Relaxed structures: SmPtSi

Films of SmPtSi with (100) faces were cut to different thicknesses. Each has the bulk's composition, and bare surfaces. The in-plane lattice was held at the bulk's, and all atoms relaxed.

The (100) surface of SmPtSi (I41md), 4.2 Å film, spin-polarized, relaxed in PBEsol:
12
Lattice="14.1627 0 0 0 4.1841 0 0 0 15.092" pbc="T T F"
Sm 11.007 0 6.207
Sm 6.672 2.092 6.43
Si 13.34 2.092 6.363
Si 2.235 0 6.973
Pt 4.589 0 7.026
Pt 1.302 2.092 7.294
Pt 8.384 0 7.798
Si 9.317 2.092 8.119
Pt 11.67 2.092 8.066
Si 6.259 0 8.729
Sm 13.754 0 8.662
Sm 3.925 2.092 8.885
